Relaxed structures: Mg2PbSnTe4

In Mg2PbSnTe4, a fraction x of the Mg atoms was replaced by Zn. Every composition used one cell of 8 atoms with 2 of these sites, and the atoms and the lattice relaxed.

Mg2PbSnTe4 (P2/m), relaxed in BEEF-vdW (VASP):
{"group": "P2/m", "cell": {"a": 7.694, "b": 4.442, "c": 7.759, "beta": 109.29}, "sites": [["Mg", "1a", 0, 0, 0], ["Mg", "1e", 0.5, 0.5, 0], ["Pb", "1g", 0.5, 0, 0.5], ["Sn", "1f", 0, 0.5, 0.5], ["Te", "2m", 0.2557, 0, 0.7757], ["Te", "2n", 0.2378, 0.5, 0.2218]]}

MgZnPbSnTe4 (P2/m), unstable to distortion according to a learned potential, relaxed in PBEsol (VASP):
{"group": "P2/m", "cell": {"a": 7.455, "b": 4.28, "c": 7.479, "beta": 109.35}, "sites": [["Mg", "1e", 0.5, 0.5, 0], ["Pb", "1g", 0.5, 0, 0.5], ["Sn", "1f", 0, 0.5, 0.5], ["Te", "2m", 0.2503, 0, 0.7757], ["Te", "2n", 0.2301, 0.5, 0.2169], ["Zn", "1a", 0, 0, 0]]}

MgZnPbSnTe4 (P2/m), unstable to distortion according to a learned potential, relaxed in BEEF-vdW (VASP):
{"group": "P2/m", "cell": {"a": 7.655, "b": 4.396, "c": 7.704, "beta": 109.43}, "sites": [["Mg", "1e", 0.5, 0.5, 0], ["Pb", "1g", 0.5, 0, 0.5], ["Sn", "1f", 0, 0.5, 0.5], ["Te", "2m", 0.2545, 0, 0.7768], ["Te", "2n", 0.2329, 0.5, 0.2168], ["Zn", "1a", 0, 0, 0]]}

Zn2PbSnTe4 (P2/m), unstable to distortion according to a learned potential, relaxed in r2SCAN (VASP):
{"group": "P2/m", "cell": {"a": 7.421, "b": 4.274, "c": 7.532, "beta": 109.27}, "sites": [["Pb", "1g", 0.5, 0, 0.5], ["Sn", "1f", 0, 0.5, 0.5], ["Te", "2m", 0.2569, 0, 0.7805], ["Te", "2n", 0.234, 0.5, 0.2159], ["Zn", "1a", 0, 0, 0], ["Zn", "1e", 0.5, 0.5, 0]]}
